Relaxed structures: Ta2VN3

The amount of Nb in strained Ta2VN3 was varied, by putting it in place of one Ta atom (6-fold site) in cells of 36, 18 and 12 atoms. In each cell the atoms and the lattice normal to the strained plane relaxed.

Ta2VN3 (P-6), under -2.25% of biaxial strain in the (0001) plane, relaxed in LDA (VASP):
{"group": "P-6", "cell": {"a": 4.943, "c": 2.833}, "sites": [["N", "3j", 0.0631, 0.3231, 0], ["Ta", "1d", "1/3", "2/3", 0.5], ["Ta", "1e", "2/3", "1/3", 0], ["V", "1b", 0, 0, 0.5]]}

Nb substituting for Ta (6-fold site) in Ta2VN3 (P-6), under -2.25% of biaxial strain in the (0001) plane, 8.33% Nb, relaxed in LDA (VASP):
{"group": "R3", "cell": {"a": 8.562, "c": 16.988}, "sites": [["N", "9b", 0.0655, 0.8609, 0.6667], ["N", "9b", 0.0656, 0.8606, 0.8332], ["N", "9b", 0.0656, 0.8606, 0.0001], ["N", "9b", 0.0656, 0.861, 0.5001], ["N", "9b", 0.0658, 0.8612, 0.1666], ["N", "9b", 0.0659, 0.8613, 0.3333], ["Nb", "3a", 0, 0, 0.9167], ["Ta", "3a", 0, 0, 0.0831], ["Ta", "3a", 0, 0, 0.2499], ["Ta", "3a", 0, 0, 0.4167], ["Ta", "3a", 0, 0, 0.5834], ["Ta", "3a", 0, 0, 0.7502], ["Ta", "9b", 0.0001, 0.3331, 0.8333], ["Ta", "9b", 0.0003, 0.3336, 0.6667], ["V", "9b", 0, 0.6669, 0.4167], ["V", "9b", 0.0004, 0.6669, 0.9167]]}

Nb substituting for Ta (6-fold site) in Ta2VN3 (P-6), under -2.25% of biaxial strain in the (0001) plane, 16.7% Nb, relaxed in LDA (VASP):
{"group": "R3", "cell": {"a": 8.562, "c": 8.493}, "sites": [["N", "9b", 0.1938, 0.7323, 0.6671], ["N", "9b", 0.1942, 0.7325, 0.333], ["N", "9b", 0.1944, 0.7323, 0.9999], ["Nb", "3a", 0, 0, 0.8333], ["Ta", "3a", 0, 0, 0.1663], ["Ta", "3a", 0, 0, 0.5003], ["Ta", "9b", 0, 0.3335, 0.3333], ["V", "9b", 0.0005, 0.6671, 0.5]]}

Nb substituting for Ta (6-fold site) in Ta2VN3 (P-6), under -2.25% of biaxial strain in the (0001) plane, 25% Nb, relaxed in LDA (VASP):
{"group": "P-6", "cell": {"a": 4.943, "c": 5.659}, "sites": [["N", "6l", 0.3444, 0.0736, 0.2504], ["Nb", "1a", 0, 0, 0], ["Ta", "1b", 0, 0, 0.5], ["Ta", "2h", "1/3", "2/3", 0.2506], ["V", "1e", "2/3", "1/3", 0], ["V", "1f", "2/3", "1/3", 0.5]]}
